Relaxed structures: HgTe

The amount of Sb in HgTe was varied, by putting it in place of one Te atom in cells of 32, 16 and 8 atoms. In each cell the atoms and the lattice relaxed.

Sb substituting for Te in HgTe (F-43m), 6.25% Sb, relaxed in PBE (VASP):
{"group": "I-43m", "cell": {"a": 13.292}, "sites": [["Hg", "8c", 0.1202, 0.1202, 0.8798], ["Hg", "24g", 0.1247, 0.1247, 0.3734], ["Sb", "2a", 0, 0, 0], ["Te", "6b", 0, 0, 0.5], ["Te", "24g", 0.0014, 0.2502, 0.7498]]}

Sb substituting for Te in HgTe (F-43m), 12.5% Sb, relaxed in PBE (VASP):
{"group": "F-43m", "cell": {"a": 13.277}, "sites": [["Hg", "16e", 0.124, 0.124, 0.624], ["Hg", "16e", 0.1296, 0.1296, 0.1296], ["Sb", "4c", 0.25, 0.25, 0.25], ["Te", "4d", 0.25, 0.25, 0.75], ["Te", "24f", 0, 0, 0.2481]]}

Sb substituting for Te in HgTe (F-43m), 25% Sb, relaxed in PBE (VASP):
{"group": "P-43m", "cell": {"a": 6.628}, "sites": [["Hg", "4e", 0.257, 0.257, 0.743], ["Sb", "1b", 0.5, 0.5, 0.5], ["Te", "3d", 0, 0, 0.5]]}
